CrFeSiGe (P4/mmm)

This crystal was modelled from MnFeSi2 (Fm-3m) by replacing Mn by Cr, then making a 2 + 2 superlattice of Si and Ge (001) planes.

Method
Structure relaxed by PBEsol in the program VASP.

Computing times, on virtual CPUs of a shared Intel Xeon server
Method | k-points | One run
PBEsol (VASP) | 8×8×3 | not given
PBEsol+DMFT (w2dynamics) | 8×8×4 | 26 min on 16 CPUs
One run is the wall time to compute the 16-atom cell from scratch, at fixed geometry with those k-points, plus any analysis of its bands, orbitals and charges, which differs between methods. DMFT's k-points and times are for primitive cells, which can have fewer atoms, and one run covers its bands and all the iterations of its loop.

The anisotropy is the energy with the spins across an axis, as a mean over such directions, less that with them along it. Here that axis is the crystal's main axis of symmetry. It is the spin-orbit part alone, with no dipolar or shape energy, for a perfectly ordered crystal at 0 K, from the magnetic force theorem on a finer k-mesh than the one listed (in the first method, 16×16×6). In tests on 17 metals, PBEsol gave the measured sign for 16, but came within a factor of two for only 10. The spins were started parallel, and another order may lie lower.

Structure
The crystal is tetragonal (P4/mmm). Its primitive cell in POSCAR format:
CrFeSiGe
1.0
4.0126 0 0
0 4.0126 0
0 0 11.5887
Ge Si Cr Fe
4 4 4 4
Direct
0.5 0 0.1138
0 0.5 0.3862
0 0.5 0.1138
0.5 0 0.3862
0.5 0 0.6322
0 0.5 0.8678
0 0.5 0.6322
0.5 0 0.8678
0 0 0.9938
0 0 0.5062
0.5 0.5 0.25
0.5 0.5 0.75
0.5 0.5 0.9767
0.5 0.5 0.5233
0 0 0.25
0 0 0.75

Properties
Property | PBEsol
Formation energy (eV/atom) | −0.134
Spin moment per atom (μB) | 0.30
Volume per atom (Å³) | 11.66
Magnetocrystalline anisotropy (positive for an easy axis), in meV/atom | −0.017
Magnetocrystalline anisotropy per volume (positive for an easy axis), in MJ/m³ | −0.24

It has no band gap in PBEsol, and the states at the Fermi level are mainly Cr d and Fe d. rSCAN in the program GPAW has no result, as it didn't converge within the allowed steps. Dynamical mean-field theory (PBEsol+DMFT in w2dynamics; U = 4.5 eV and J = 0.7 eV on Cr d; U = 6.6 eV and J = 0.82 eV on Fe d) describes the paramagnet at 600 K. Such results depend on U and J. The paramagnet is a metal whose carriers scatter off the localised d electrons of Cr, so no mass enhancement is given. It has unscreened d moments of up to 2.0 μB.